Computed properties of MnNi2Zn (P4/mmm)

MnNi2Zn was derived from MnAu2Zn (P4/mmm) by replacing Au by Ni.

VASP relaxed the cell in PBEsol, with PBE PAW potentials (Mn_pv, Ni, Zn), a 500 eV cutoff, Gaussian smearing of 0.1 eV. That geometry also served for the hybrid HSE06 (our DFT code). A copy was also relaxed with the machine-learned potential PET-OMat-S.

Computing times, on virtual CPUs of a shared AMD EPYC server
Method | k-points | One run
PBEsol (VASP) | 13×13×6 | not given
r2SCAN (our DFT code) | 13×13×6 | 86 s on 1 CPU
HSE06 (our DFT code) | 11×11×5 | 40 s on 6 CPUs
HSEsol (our DFT code) | 11×11×5 | 48 s on 6 CPUs
RPA@PBEsol (VASP) | n/a | not given
PET-OMat-S | n/a | under 1 s on 1 CPU
PBEsol+DMFT (w2dynamics) | 18×18×10 | not given
One run is the wall time to compute the 4-atom cell from scratch, at fixed geometry with those k-points, plus any analysis of its bands, orbitals and charges, which differs between methods. The RPA's time for a cell covers about twenty starts of its program, on the primitive cell and several k-meshes, which count as one run. DMFT's k-points and times are for primitive cells, which can have fewer atoms, and one run covers its bands and all the iterations of its loop.

The formation energy's elemental references include antiferromagnetic fcc Mn. The anisotropy is the energy with the spins across an axis, as a mean over such directions, less that with them along it. Here that axis is the crystal's main axis of symmetry. It is the spin-orbit part alone, with no dipolar or shape energy, for a perfectly ordered crystal at 0 K, from the magnetic force theorem on a finer k-mesh than the one listed (in the first method, 22×22×12). In tests on 17 metals, PBEsol gave the measured sign for 16, but came within a factor of two for only 10. HSE06 tends to make a metal's bands too wide and its moments too large, so a GGA is often nearer to measurement. Bulk MnNi2Zn was computed with parallel spins. At its relaxed geometry under PBEsol, the lower of two antiparallel starts ends within 15 meV per magnetic atom, so the true order is left open.

The crystal is tetragonal (P4/mmm). Its primitive cell in POSCAR format:
MnNi2Zn
1.0
2.9114 0 0
0 2.9114 0
0 0 5.4761
Mn Zn Ni
1 1 2
Direct
0 0 0
0 0 0.5
0.5 0.5 0.2475
0.5 0.5 0.7525

Property | PBEsol | HSE06 | PET-OMat-S
Formation energy (eV/atom) | −0.131 | n/a | −0.164
Spin moment per atom (μB) | 1.09 | 1.32 | n/a
Volume per atom (Å³) | 11.60 | n/a | 12.09
Magnetocrystalline anisotropy (positive for an easy axis), in meV/atom | 0.024 | n/a | n/a

It has no band gap in PBEsol, and the states at the Fermi level are mainly Ni d and Mn d. It has none in HSE06 or HSEsol either. Dynamical mean-field theory (PBEsol+DMFT in w2dynamics; U = 6 eV and J = 0.76 eV on Mn d; U = 8.5 eV and J = 0.93 eV on Ni d) describes the paramagnet at 600 K. Such results depend on U and J. The paramagnet is a bad metal, in which d electrons of Mn scatter too strongly to form quasiparticles, so it has no mass enhancement. It has unscreened d moments of up to 3.5 μB.

At 0 K, PBEsol finds almost no stiffness against one strain. The RPA's numerical error is about 5 meV per atom in a crystal with a clear gap and 15 in one without (40 in a magnetic metal), or at times three times that, so it doesn't resolve smaller differences. Its formation energies count from magnetic elements whose own energies can be 0.1 to 0.2 eV per atom off. In RPA@PBEsol (VASP), at the PBEsol geometry and so with some strain energy, this crystal's formation energy from the elements is −0.205 eV/atom.